Relaxed structures: Ta2AsP

In Ta2AsP, every Ta atom was replaced by Nb or Mo. Each began in the structure of Ta2AsP, and the atoms and the lattice relaxed within its symmetry.

Ta2AsP (P-6m2), relaxed in r2SCAN (VASP):
{"group": "P-6m2", "cell": {"a": 3.361, "c": 6.78}, "sites": [["As", "1b", 0, 0, 0.5], ["P", "1a", 0, 0, 0], ["Ta", "2i", "2/3", "1/3", 0.2398]]}

Nb2AsP (P-6m2), relaxed in PBEsol (VASP):
{"group": "P-6m2", "cell": {"a": 3.33, "c": 6.798}, "sites": [["As", "1b", 0, 0, 0.5], ["Nb", "2i", "2/3", "1/3", 0.2402], ["P", "1a", 0, 0, 0]]}

Nb2AsP (P-6m2), relaxed in r2SCAN (VASP):
{"group": "P-6m2", "cell": {"a": 3.385, "c": 6.822}, "sites": [["As", "1b", 0, 0, 0.5], ["Nb", "2i", "2/3", "1/3", 0.2406], ["P", "1a", 0, 0, 0]]}

Mo2AsP (P-6m2), relaxed in PBEsol (VASP):
{"group": "P-6m2", "cell": {"a": 3.254, "c": 6.528}, "sites": [["As", "1b", 0, 0, 0.5], ["Mo", "2i", "2/3", "1/3", 0.2384], ["P", "1a", 0, 0, 0]]}

Mo2AsP (P-6m2), held on the lattice of Ta2AsP, relaxed in PBEsol (VASP):
{"group": "P-6m2", "cell": {"a": 3.325, "c": 6.79}, "sites": [["As", "1b", 0, 0, 0.5], ["Mo", "2i", "2/3", "1/3", 0.2367], ["P", "1a", 0, 0, 0]]}

Mo2AsP (P-6m2), held on the lattice of Ta2AsP, relaxed in r2SCAN (VASP):
{"group": "P-6m2", "cell": {"a": 3.361, "c": 6.78}, "sites": [["As", "1b", 0, 0, 0.5], ["Mo", "2i", "2/3", "1/3", 0.2375], ["P", "1a", 0, 0, 0]]}
